Relaxed structures: NbPd3

The amount of Si in NbPd3 was varied, by putting it in place of one Pd atom (site 1 of 2) in cells of 36, 20 and 8 atoms. In each cell the atoms and the lattice relaxed.

Si substituting for Pd (site 1 of 2) in NbPd3 (I4/mmm), 3.7% Si, relaxed in r2SCAN (our DFT code):
{"group": "I4/mmm", "cell": {"a": 11.69, "c": 8.025}, "sites": [["Nb", "2a", 0, 0, 0], ["Nb", "8h", 0.1683, 0.1683, 0.5], ["Nb", "8i", 0, 0.333, 0], ["Pd", "4d", 0, 0.5, 0.25], ["Pd", "8h", 0.1661, 0.1661, 0], ["Pd", "8j", 0, 0.335, 0.5], ["Pd", "16k", 0.1668, 0.3332, 0.25], ["Pd", "16n", 0, 0.1659, 0.2514], ["Si", "2b", 0, 0, 0.5]]}

Si substituting for Pd (site 1 of 2) in NbPd3 (I4/mmm), 3.7% Si, relaxed in PBEsol (our DFT code):
{"group": "I4/mmm", "cell": {"a": 11.623, "c": 7.962}, "sites": [["Nb", "2a", 0, 0, 0], ["Nb", "8h", 0.1686, 0.1686, 0.5], ["Nb", "8i", 0, 0.3331, 0], ["Pd", "4d", 0, 0.5, 0.25], ["Pd", "8h", 0.1661, 0.1661, 0], ["Pd", "8j", 0, 0.3347, 0.5], ["Pd", "16k", 0.1667, 0.3333, 0.25], ["Pd", "16n", 0, 0.1659, 0.2517], ["Si", "2b", 0, 0, 0.5]]}

Si substituting for Pd (site 1 of 2) in NbPd3 (I4/mmm), 3.7% Si, relaxed in HSE06 (our DFT code):
{"group": "I4/mmm", "cell": {"a": 11.655, "c": 8.0}, "sites": [["Nb", "2a", 0, 0, 0], ["Nb", "8h", 0.1689, 0.1689, 0.5], ["Nb", "8i", 0, 0.3329, 0], ["Pd", "4d", 0, 0.5, 0.25], ["Pd", "8h", 0.166, 0.166, 0], ["Pd", "8j", 0, 0.3354, 0.5], ["Pd", "16k", 0.1667, 0.3333, 0.25], ["Pd", "16n", 0, 0.1659, 0.2518], ["Si", "2b", 0, 0, 0.5]]}

Si substituting for Pd (site 1 of 2) in NbPd3 (I4/mmm), 6.67% Si, relaxed in r2SCAN (our DFT code):
{"group": "I4/m", "cell": {"a": 8.709, "c": 8.021}, "sites": [["Nb", "2a", 0, 0, 0], ["Nb", "8h", 0.1012, 0.6973, 0.5], ["Pd", "4d", 0, 0.5, 0.25], ["Pd", "8h", 0.0973, 0.7021, 0], ["Pd", "16i", 0.0997, 0.1993, 0.2528], ["Si", "2b", 0, 0, 0.5]]}

Si substituting for Pd (site 1 of 2) in NbPd3 (I4/mmm), 6.67% Si, relaxed in PBEsol (our DFT code):
{"group": "I4/m", "cell": {"a": 8.662, "c": 7.954}, "sites": [["Nb", "2a", 0, 0, 0], ["Nb", "8h", 0.1014, 0.6965, 0.5], ["Pd", "4d", 0, 0.5, 0.25], ["Pd", "8h", 0.0977, 0.7021, 0], ["Pd", "16i", 0.0996, 0.1992, 0.253], ["Si", "2b", 0, 0, 0.5]]}

Si substituting for Pd (site 1 of 2) in NbPd3 (I4/mmm), 6.67% Si, relaxed in HSE06 (our DFT code):
{"group": "I4/m", "cell": {"a": 8.685, "c": 7.993}, "sites": [["Nb", "2a", 0, 0, 0], ["Nb", "8h", 0.1017, 0.6961, 0.5], ["Pd", "4d", 0, 0.5, 0.25], ["Pd", "8h", 0.0966, 0.7025, 0], ["Pd", "16i", 0.0997, 0.1993, 0.2534], ["Si", "2b", 0, 0, 0.5]]}

Si substituting for Pd (site 1 of 2) in NbPd3 (I4/mmm), 16.7% Si, relaxed in r2SCAN (our DFT code):
8
Lattice="-1.9369 1.9369 4.0371 1.9369 -1.9369 4.0371 3.8742 3.8742 0" pbc="T T T"
Nb 0 0 0
Pd 1.937 1.937 0
Pd 1.937 0.001 2.019
Pd 0.001 1.937 2.019
Pd 3.874 1.937 2.019
Pd 1.937 3.874 2.019
Si 0 0 4.037
Nb 1.937 1.937 4.037

Si substituting for Pd (site 1 of 2) in NbPd3 (I4/mmm), 16.7% Si, relaxed in PBEsol (our DFT code):
8
Lattice="-1.9277 1.9277 3.9998 1.9277 -1.9277 3.9998 3.8549 3.8549 0" pbc="T T T"
Nb 0 0 0
Pd 1.927 1.927 0
Pd 1.928 0.001 2
Pd 0.001 1.928 2
Pd 3.854 1.927 2
Pd 1.927 3.854 2
Si 0 0 4
Nb 1.927 1.927 4

Si substituting for Pd (site 1 of 2) in NbPd3 (I4/mmm), 16.7% Si, relaxed in SCAN (VASP):
8
Lattice="-1.9312 1.9312 4.0141 1.9312 -1.9312 4.0141 3.8664 3.8664 0" pbc="T T T"
Nb 0 0 0
Pd 1.933 1.933 0
Pd 1.932 0.001 2.007
Pd 0.001 1.932 2.007
Pd 3.866 1.935 2.007
Pd 1.935 3.866 2.007
Si 0 0 4.014
Nb 1.933 1.933 4.014

Si substituting for Pd (site 1 of 2) in NbPd3 (I4/mmm), 16.7% Si, relaxed in HSE06 (our DFT code):
8
Lattice="-1.9293 1.9293 4.03 1.9293 -1.9293 4.03 3.8641 3.8641 0" pbc="T T T"
Nb 0 0 0
Pd 1.932 1.932 0
Pd 1.93 0.001 2.015
Pd 0.001 1.93 2.015
Pd 3.863 1.934 2.015
Pd 1.934 3.863 2.015
Si 0 0 4.03
Nb 1.932 1.932 4.03

Si substituting for Pd (site 1 of 2) in NbPd3 (I4/mmm), 16.7% Si, relaxed in LDA (SIESTA):
8
Lattice="-1.916 1.916 3.9721 1.916 -1.916 3.9721 3.8299 3.8299 0" pbc="T T T"
Nb 0 0 0
Pd 1.915 1.915 0
Pd 1.917 0.001 1.986
Pd 0.001 1.917 1.986
Pd 3.829 1.913 1.986
Pd 1.913 3.829 1.986
Si 0 0 3.972
Nb 1.915 1.915 3.972
